Relaxed structures: NbMoTiVSi4

Biaxial strain was applied to NbMoTiVSi4 in the (010) plane. Positive strain is tensile. Indices refer to the conventional cell of the ordered crystal (Pmm2). The atoms and the rest of the lattice relaxed, so that the only stress is the imposed one.

NbMoTiVSi4 (Pmm2), relaxed in PBEsol (VASP):
{"group": "Pmm2", "cell": {"a": 3.085, "b": 7.855, "c": 4.754}, "sites": [["Mo", "1b", 0, 0.5, 0.9793], ["Nb", "1d", 0.5, 0.5, 0.4845], ["Si", "2g", 0, 0.2376, 0.6173], ["Si", "2h", 0.5, 0.2512, 0.1212], ["Ti", "1a", 0, 0, 0.9879], ["V", "1c", 0.5, 0, 0.4773]]}

NbMoTiVSi4 (Pmm2), relaxed in LDA (SIESTA):
{"group": "Pmm2", "cell": {"a": 3.088, "b": 7.799, "c": 4.707}, "sites": [["Mo", "1b", 0, 0.5, 0.9814], ["Nb", "1d", 0.5, 0.5, 0.4869], ["Si", "2g", 0, 0.2371, 0.6147], ["Si", "2h", 0.5, 0.2505, 0.1198], ["Ti", "1a", 0, 0, 0.9901], ["V", "1c", 0.5, 0, 0.4788]]}

NbMoTiVSi4 (Pmm2), -2.4% biaxial strain in the (010) plane, relaxed in PBEsol (VASP):
{"group": "Pmm2", "cell": {"a": 3.011, "b": 8.016, "c": 4.64}, "sites": [["Mo", "1b", 0, 0.5, 0.9793], ["Nb", "1d", 0.5, 0.5, 0.4832], ["Si", "2g", 0, 0.2379, 0.6181], ["Si", "2h", 0.5, 0.25, 0.1212], ["Ti", "1a", 0, 0, 0.9871], ["V", "1c", 0.5, 0, 0.4778]]}

NbMoTiVSi4 (Pmm2), -2.4% biaxial strain in the (010) plane, relaxed in LDA (SIESTA):
{"group": "Pmm2", "cell": {"a": 3.014, "b": 7.966, "c": 4.593}, "sites": [["Mo", "1b", 0, 0.5, 0.9813], ["Nb", "1d", 0.5, 0.5, 0.4854], ["Si", "2g", 0, 0.2371, 0.6154], ["Si", "2h", 0.5, 0.2494, 0.1197], ["Ti", "1a", 0, 0, 0.9896], ["V", "1c", 0.5, 0, 0.4794]]}

NbMoTiVSi4 (Pmm2), -1.2% biaxial strain in the (010) plane, relaxed in PBEsol (VASP):
{"group": "Pmm2", "cell": {"a": 3.048, "b": 7.938, "c": 4.697}, "sites": [["Mo", "1b", 0, 0.5, 0.9793], ["Nb", "1d", 0.5, 0.5, 0.4839], ["Si", "2g", 0, 0.2378, 0.6176], ["Si", "2h", 0.5, 0.2506, 0.1213], ["Ti", "1a", 0, 0, 0.9875], ["V", "1c", 0.5, 0, 0.4776]]}

NbMoTiVSi4 (Pmm2), -1.2% biaxial strain in the (010) plane, relaxed in LDA (SIESTA):
{"group": "Pmm2", "cell": {"a": 3.051, "b": 7.886, "c": 4.649}, "sites": [["Mo", "1b", 0, 0.5, 0.9814], ["Nb", "1d", 0.5, 0.5, 0.4861], ["Si", "2g", 0, 0.2371, 0.6151], ["Si", "2h", 0.5, 0.2499, 0.1198], ["Ti", "1a", 0, 0, 0.9898], ["V", "1c", 0.5, 0, 0.479]]}

NbMoTiVSi4 (Pmm2), +1.2% biaxial strain in the (010) plane, relaxed in PBEsol (VASP):
{"group": "Pmm2", "cell": {"a": 3.122, "b": 7.767, "c": 4.811}, "sites": [["Mo", "1b", 0, 0.5, 0.9792], ["Nb", "1d", 0.5, 0.5, 0.4853], ["Si", "2g", 0, 0.2375, 0.6169], ["Si", "2h", 0.5, 0.2518, 0.1212], ["Ti", "1a", 0, 0, 0.9884], ["V", "1c", 0.5, 0, 0.477]]}

NbMoTiVSi4 (Pmm2), +1.2% biaxial strain in the (010) plane, relaxed in LDA (SIESTA):
{"group": "Pmm2", "cell": {"a": 3.125, "b": 7.71, "c": 4.762}, "sites": [["Mo", "1b", 0, 0.5, 0.9814], ["Nb", "1d", 0.5, 0.5, 0.4876], ["Si", "2g", 0, 0.2372, 0.6142], ["Si", "2h", 0.5, 0.2511, 0.1197], ["Ti", "1a", 0, 0, 0.9905], ["V", "1c", 0.5, 0, 0.4785]]}

NbMoTiVSi4 (Pmm2), +2.4% biaxial strain in the (010) plane, relaxed in PBEsol (VASP):
{"group": "Pmm2", "cell": {"a": 3.159, "b": 7.674, "c": 4.868}, "sites": [["Mo", "1b", 0, 0.5, 0.9793], ["Nb", "1d", 0.5, 0.5, 0.4862], ["Si", "2g", 0, 0.2373, 0.6162], ["Si", "2h", 0.5, 0.2524, 0.1209], ["Ti", "1a", 0, 0, 0.9897], ["V", "1c", 0.5, 0, 0.4768]]}

NbMoTiVSi4 (Pmm2), +2.4% biaxial strain in the (010) plane, relaxed in LDA (SIESTA):
{"group": "Pmm2", "cell": {"a": 3.162, "b": 7.613, "c": 4.819}, "sites": [["Mo", "1b", 0, 0.5, 0.9815], ["Nb", "1d", 0.5, 0.5, 0.4884], ["Si", "2g", 0, 0.2371, 0.6138], ["Si", "2h", 0.5, 0.2517, 0.1195], ["Ti", "1a", 0, 0, 0.9913], ["V", "1c", 0.5, 0, 0.4783]]}

NbMoTiVSi4 (Pmm2), +2.4% biaxial strain in the (010) plane, other dimensions held, relaxed in PBEsol (VASP):
{"group": "Pmm2", "cell": {"a": 3.159, "b": 7.855, "c": 4.868}, "sites": [["Mo", "1b", 0, 0.5, 0.9783], ["Nb", "1d", 0.5, 0.5, 0.4846], ["Si", "2g", 0, 0.2379, 0.6177], ["Si", "2h", 0.5, 0.2528, 0.1221], ["Ti", "1a", 0, 0, 0.9877], ["V", "1c", 0.5, 0, 0.4759]]}

NbMoTiVSi4 (Pmm2), +2.4% biaxial strain in the (010) plane, other dimensions held, relaxed in LDA (SIESTA):
{"group": "Pmm2", "cell": {"a": 3.162, "b": 7.8, "c": 4.819}, "sites": [["Mo", "1b", 0, 0.5, 0.9802], ["Nb", "1d", 0.5, 0.5, 0.4868], ["Si", "2g", 0, 0.2374, 0.6152], ["Si", "2h", 0.5, 0.2521, 0.1209], ["Ti", "1a", 0, 0, 0.9899], ["V", "1c", 0.5, 0, 0.4769]]}
